Relaxed structures: Sn2CdSeTe2

Films of Sn2CdSeTe2 with (010) faces were cut to different thicknesses. Each has the bulk's composition, and bare surfaces. Indices refer to the conventional cell of the ordered crystal (P21/m). The in-plane lattice was held at the bulk's, and all atoms relaxed.

The (010) surface of Sn2CdSeTe2 (P21/m), 4.4 Å film, relaxed in PBE (GPAW):
12
Lattice="10.6916 -0.0037 0 -0.0115 7.5764 0 0 0 15.1989" pbc="T T F"
Te 3.61 7.422 6.241
Te 10.627 1.892 6.495
Se 7.103 3.944 6.555
Sn 1.881 4.484 6.705
Sn 8.823 6.837 6.78
Cd 5.354 1.942 7.467
Cd 5.326 5.631 7.731
Sn 1.857 0.736 8.419
Sn 8.799 3.088 8.494
Se 3.577 3.628 8.644
Te 0.053 5.681 8.704
Te 7.07 0.151 8.958

The (010) surface of Sn2CdSeTe2 (P21/m), 6.6 Å film, relaxed in PBE (GPAW):
18
Lattice="10.6916 -0.0037 0 -0.0115 7.5764 0 0 0 17.3978" pbc="T T F"
Te 10.685 2.028 6.227
Sn 9.223 7.172 6.442
Te 3.852 7.188 6.533
Sn 1.744 4.327 6.648
Se 6.648 4.06 6.702
Cd 5.341 1.885 6.821
Te 7.408 0.275 8.699
Sn 1.976 0.715 8.699
Sn 8.441 3.183 8.699
Se 3.281 3.366 8.699
Cd 5.28 5.562 8.699
Te 10.668 5.721 8.699
Cd 5.341 1.885 10.577
Se 6.648 4.06 10.696
Sn 1.744 4.327 10.75
Te 3.852 7.188 10.865
Sn 9.223 7.172 10.956
Te 10.685 2.028 11.171

The (010) surface of Sn2CdSeTe2 (P21/m), 8.8 Å film, relaxed in PBE (GPAW):
24
Lattice="10.6916 -0.0037 0 -0.0115 7.5764 0 0 0 19.5967" pbc="T T F"
Te 3.592 7.409 5.99
Te 10.536 1.947 6.221
Se 6.941 3.95 6.317
Sn 1.734 4.443 6.527
Sn 8.857 6.962 6.575
Cd 5.266 1.95 7.056
Cd 5.242 5.64 7.447
Sn 1.835 0.802 8.228
Sn 8.666 3.092 8.316
Se 3.452 3.524 8.417
Te 10.675 5.714 8.547
Te 7.016 0.249 8.697
Te 3.664 7.324 10.9
Te 0.005 1.859 11.05
Se 7.228 4.048 11.18
Sn 2.014 4.48 11.281
Sn 8.845 6.771 11.368
Cd 5.438 1.932 12.15
Cd 5.414 5.623 12.541
Sn 1.823 0.611 13.021
Sn 8.946 3.13 13.07
Se 3.739 3.623 13.28
Te 0.145 5.626 13.376
Te 7.088 0.164 13.606
